Relaxed structures: InGa7Te2Se6

In InGa7Te2Se6, one Te atom in 4 (next to 1 Ga and 2 In) was replaced by S or Sb. All runs used one cell of 32 atoms, in which the atoms and the lattice relaxed.

S substituting for Te (next to 1 Ga and 2 In) in InGa7Te2Se6 (P1), 1 in 4, relaxed in rVV10:
32
Lattice="-1.3331 -3.9235 6.6649 1.3365 -3.9232 -6.664 15.4987 1.9543 6.4855" pbc="T T T"
Se 2.607 -3.92 -4.144
Ga 3.337 -3.924 -1.751
Ga 5.756 -3.923 -1.23
Te 1.751 -5.88 -0.871
Te 1.756 -1.962 -0.872
S 10.222 -3.935 -0.413
Se 6.622 -1.964 0.132
In 11.149 -2.009 1.007
Ga 13.724 -1.983 1.544
Ga 2.626 -5.89 1.669
Ga 2.623 -1.951 1.67
Ga 5.064 -5.893 2.131
Ga 5.06 -1.945 2.133
Se 1.292 -3.921 2.52
Se 9.488 -5.897 3.113
Se 9.488 -1.975 3.111
Se 5.973 -3.918 3.436
Se 6.011 0.005 3.454
Se 14.245 -1.972 4.017
Ga 10.408 -3.934 4.382
Ga 10.399 -0.011 4.426
Ga 1.996 -3.919 4.92
Ga 12.865 -3.933 4.884
Ga 12.866 -0.01 4.885
Ga 4.411 -3.918 5.446
Te 8.467 -3.937 6.211
Se 5.296 -1.949 6.798
Se 13.699 -3.932 7.308
Se 13.725 -0.011 7.304
In 9.81 -1.935 7.671
Ga 12.386 -1.96 8.208
Se 12.911 -1.972 10.681

Sb substituting for Te (next to 1 Ga and 2 In) in InGa7Te2Se6 (P1), 1 in 4, relaxed in rVV10:
32
Lattice="-1.3395 -3.9006 6.7649 1.3458 -3.9039 -6.7656 15.5601 1.9388 6.5785" pbc="T T T"
Se 2.61 -3.905 -4.201
Ga 3.31 -3.905 -1.792
Ga 5.726 -3.902 -1.261
Te 1.747 -5.859 -0.873
Te 1.743 -1.953 -0.874
Sb 9.744 -3.915 -0.547
Se 6.593 -1.949 0.12
In 11.288 -2.133 1.069
Ga 13.864 -1.977 1.579
Ga 2.602 -5.851 1.686
Ga 2.599 -1.954 1.683
Ga 5.041 -1.955 2.149
Ga 5.044 -5.846 2.15
Se 1.26 -3.902 2.566
Se 9.652 -5.863 3.157
Se 9.648 -1.973 3.158
Se 5.975 -3.898 3.487
Se 5.955 0.003 3.483
Se 14.365 -1.963 4.073
Ga 10.515 -3.917 4.459
Ga 10.458 -0.014 4.534
Ga 12.949 -0.012 4.948
Ga 1.974 -3.904 4.973
Ga 12.981 -3.915 4.956
Ga 4.393 -3.901 5.501
Te 8.632 -3.916 6.369
Se 5.249 -1.947 6.885
Se 13.813 -3.913 7.402
Se 13.848 -0.01 7.394
In 9.944 -1.792 7.831
Ga 12.52 -1.948 8.344
Se 13.022 -1.961 10.838
